Crystal record: ZrCrW (P-4m2)

ZrCrW was derived from TaCr2 (Fd-3m) by making a 2 + 2 superlattice of Cr and W (001) planes, then replacing Ta by Zr.

r2SCAN: meta-GGA DFT (VASP), gave the structure
PBEsol: plane-wave DFT (VASP), relaxed for itself
PET-OMat-S: machine-learned potential, relaxed for itself

Computing times, on virtual CPUs of a shared Intel Xeon server
Method | k-points | One run
r2SCAN (VASP) | 7×7×5 | not given
r2SCAN (GPAW) | 7×7×5 | 4.9 min on 8 CPUs
PBEsol (VASP) | 7×7×5 | not given
PET-OMat-S | n/a | under 1 s on 1 CPU
One run is the wall time to compute the 12-atom cell from scratch, at fixed geometry with those k-points, plus any analysis of its bands, orbitals and charges, which differs between methods.

The properties listed below are for a state with no moment on Cr. The density of states is a broadened average over interpolated bands, and can be 20% or more from the value at the Fermi level itself.

data_ZrCrW
_symmetry_space_group_name_H-M 'P-4m2'
_symmetry_Int_Tables_number 115
_cell_length_a 5.251
_cell_length_b 5.251
_cell_length_c 7.309
_cell_angle_alpha 90
_cell_angle_beta 90
_cell_angle_gamma 90
loop_
_atom_site_label
_atom_site_fract_x
_atom_site_fract_y
_atom_site_fract_z
W1 0 0.2545 0.1356
Cr1 0.2601 0.5 0.3861
Zr1 0.5 0.5 0
Zr2 0 0 0.5
Zr3 0.5 0 0.2558

Property | r2SCAN | PBEsol | PET-OMat-S
Formation energy (eV/atom) | 0.049 | −0.055 | −0.063
Volume per atom (Å³) | 16.80 | 16.45 | 17.01
Bulk modulus (GPa) | n/a | n/a | 180
Density of states within 0.4 eV of E_F (states/eV per atom) | 0.66 | 0.72 | n/a

It has no band gap in r2SCAN.

A sample of this composition has been made, with a cell that fits Fd-3m (quoted by Sukhaya et al., 1973).

At 0 K, PET-OMat-S finds no imaginary vibration in a supercell of 48 atoms. In r2SCAN it is unstable against its elements.